Li2Ag4SnGe (P4/nmm)

Li2Ag4SnGe was derived from LiAg2Sn (Fm-3m) by making a 2 + 2 superlattice of Sn and Ge (001) planes.

Method
Structure relaxed by PBEsol in the program VASP. Relaxed separately: the machine-learned potential PET-OMat-S.

Computing times, on virtual CPUs of a shared server
Method | k-points | One run
PBEsol (VASP) | 7×7×3 | 3.6 min on 2 CPUs
PET-OMat-S | n/a | under 1 s on 1 CPU
One run is the wall time to compute the 16-atom cell from scratch, at fixed geometry with those k-points, plus any analysis of its bands, orbitals and charges, which differs between methods.

The density of states is a broadened average over interpolated bands, and can be 20% or more from the value at the Fermi level itself. The k-mesh alone can make changes of about 3% in the density of states, so its trend here is hardly resolved.

Structure
The crystal is tetragonal (P4/nmm). Its primitive cell in extended XYZ format, in Å:
16
Lattice="4.5525 0 0 0 4.5525 0 0 0 12.8155" pbc="T T T"
Li 0 0 0.092
Li 0 0 6.311
Li 2.276 2.276 3.112
Li 2.276 2.276 9.708
Ag 0 2.276 1.602
Ag 0 2.276 8.01
Ag 2.276 0 4.635
Ag 2.276 0 11.384
Ag 2.276 0 1.602
Ag 2.276 0 8.01
Ag 0 2.276 4.635
Ag 0 2.276 11.384
Ge 2.276 2.276 0.076
Ge 0 0 3.128
Sn 2.276 2.276 6.329
Sn 0 0 9.691

Properties
Property | PBEsol | PET-OMat-S
Formation energy (eV/atom) | −0.217 | −0.206
Volume per atom (Å³) | 16.60 | 17.69
Bulk modulus (GPa) | n/a | 62
Density of states within 0.4 eV of E_F (states/eV per atom) | 0.24 | n/a

It has no band gap in PBEsol.

Stability
At 0 K, PET-OMat-S finds no imaginary vibration in a supercell of 64 atoms.